Relaxed structures: WAl2Mo2C5

In WAl2Mo2C5, every W atom was replaced by V, Cr or Ru. Each began in the structure of WAl2Mo2C5, and the atoms and the lattice relaxed within its symmetry.

VAl2Mo2C5 (R3m), relaxed in PBEsol (VASP):
{"group": "R3m", "cell": {"a": 2.985, "c": 37.49}, "sites": [["Al", "3a", 0, 0, 0.2967], ["Al", "3a", 0, 0, 0.8999], ["C", "3a", 0, 0, 0.1981], ["C", "3a", 0, 0, 0.4011], ["C", "3a", 0, 0, 0.5988], ["C", "3a", 0, 0, 0.8031], ["C", "3a", 0, 0, 0.9993], ["Mo", "3a", 0, 0, 0.1031], ["Mo", "3a", 0, 0, 0.6999], ["V", "3a", 0, 0, 0.5]]}

CrAl2Mo2C5 (R3m), spin-polarized, unstable to distortion according to a learned potential, relaxed in PBEsol (VASP):
{"group": "R3m", "cell": {"a": 2.98, "c": 37.206}, "sites": [["Al", "3a", 0, 0, 0.2964], ["Al", "3a", 0, 0, 0.8994], ["C", "3a", 0, 0, 0.197], ["C", "3a", 0, 0, 0.402], ["C", "3a", 0, 0, 0.5982], ["C", "3a", 0, 0, 0.8042], ["C", "3a", 0, 0, 0.9993], ["Cr", "3a", 0, 0, 0.4992], ["Mo", "3a", 0, 0, 0.1035], ["Mo", "3a", 0, 0, 0.7006]]}

RuAl2Mo2C5 (R3m), unstable to distortion according to a learned potential, relaxed in PBEsol (VASP):
{"group": "R3m", "cell": {"a": 3.018, "c": 37.5}, "sites": [["Al", "3a", 0, 0, 0.2969], ["Al", "3a", 0, 0, 0.9023], ["C", "3a", 0, 0, 0.199], ["C", "3a", 0, 0, 0.4007], ["C", "3a", 0, 0, 0.5996], ["C", "3a", 0, 0, 0.8006], ["C", "3a", 0, 0, 0.9997], ["Mo", "3a", 0, 0, 0.1002], ["Mo", "3a", 0, 0, 0.7005], ["Ru", "3a", 0, 0, 0.5007]]}
